Relaxed structures: TiMnFeAl

In TiMnFeAl, a fraction x of the Fe atoms was replaced by V. Every composition used one cell of 16 atoms with 4 of these sites, and the atoms and the lattice relaxed.

TiMnFeAl (F-43m), spin-polarized, relaxed in r2SCAN (VASP) (doubtful):
{"group": "F-43m", "cell": {"a": 6.041}, "sites": [["Al", "4b", 0, 0, 0.5], ["Fe", "4c", 0.25, 0.25, 0.25], ["Mn", "4d", 0.25, 0.25, 0.75], ["Ti", "4a", 0, 0, 0]]}

Ti4Mn4VFe3Al4 (P-43m), spin-polarized, relaxed in PBEsol (GPAW) (doubtful):
{"group": "P-43m", "cell": {"a": 5.879}, "sites": [["Al", "4e", 0.2556, 0.2556, 0.2556], ["Fe", "3c", 0, 0.5, 0.5], ["Mn", "1b", 0.5, 0.5, 0.5], ["Mn", "3d", 0, 0, 0.5], ["Ti", "4e", 0.2573, 0.2573, 0.7427], ["V", "1a", 0, 0, 0]]}

Ti2Mn2VFeAl2 (P-4m2), spin-polarized, relaxed in PBEsol (GPAW) (doubtful):
{"group": "P-4m2", "cell": {"a": 4.145, "c": 6.067}, "sites": [["Al", "2g", 0, 0.5, 0.7648], ["Fe", "1a", 0, 0, 0], ["Mn", "1b", 0.5, 0.5, 0], ["Mn", "1d", 0, 0, 0.5], ["Ti", "2g", 0, 0.5, 0.23], ["V", "1c", 0.5, 0.5, 0.5]]}
